Hexagonal YW2B6 from first principles

YW2B6 was derived from YNb2B6 (P6/mmm) by replacing Nb by W.

How was it computed?
The geometry is from r2SCAN (our DFT code, 500 eV cutoff) under symmetry constraints. Values from PBEsol (our DFT code), the machine-learned potential MACE-MPA-0 and optB86b-vdW (VASP) follow a separate relaxation.

Computing times, on virtual CPUs of a shared AMD EPYC server
Method | k-points | One run
r2SCAN (our DFT code) | 7×7×9 | 24 s on 1 CPU
PBEsol (our DFT code) | 7×7×9 | 10 s on 1 CPU
optB86b-vdW (VASP) | 7×7×9 | not given
OFR2 (VASP) | 7×7×9 | not given
r2SCAN+rVV10 (VASP) | 7×7×9 | not given
HSE06 (our DFT code) | 7×7×9 | 31 s on 4 CPUs
MACE-MPA-0 | n/a | under 1 s on 1 CPU
One run is the wall time to compute the 9-atom cell from scratch, at fixed geometry with those k-points, plus any analysis of its bands, orbitals and charges, which differs between methods.

The density of states is a broadened average over interpolated bands, and can be 20% or more from the value at the Fermi level itself.

Where are the atoms?
The crystal is hexagonal (P6/mmm). Its primitive cell in POSCAR format:
YW2B6
1.0
5.3316 0 0
-2.6658 4.6173 0
0 0 3.5027
B Y W
6 1 2
Direct
0.3397 0 0.5
0.6603 0 0.5
0.3397 0.3397 0.5
0.6603 0.6603 0.5
0 0.3397 0.5
0 0.6603 0.5
0 0 0
0.3333 0.6667 0
0.6667 0.3333 0

What does the calculation predict?
Property | Method and value
Formation energy (eV/atom) | r2SCAN gives −0.294, PBEsol gives −0.363, MACE-MPA-0 gives −0.330, optB86b-vdW gives −0.336
Volume per atom (Å³) | r2SCAN gives 9.58, PBEsol gives 9.42, MACE-MPA-0 gives 9.55, optB86b-vdW gives 9.60
Bulk modulus (GPa) | PBEsol gives 276, MACE-MPA-0 gives 235
Density of states at E_F (states/eV per atom) | r2SCAN gives 0.42, PBEsol gives 0.43, optB86b-vdW gives 0.44
Shear modulus (GPa) | PBEsol gives 161, MACE-MPA-0 gives 165
Debye temperature from elasticity (K) | PBEsol gives 622, MACE-MPA-0 gives 628

It has no band gap in r2SCAN, and the states at the Fermi level are mainly W d. It has none in HSE06 either.

What is known of its stability?
At 0 K, PBEsol finds an imaginary vibration in a supercell of 144 atoms, which may only come from too few k-points, though PBEsol in the program VASP finds no imaginary vibration at the zone centre.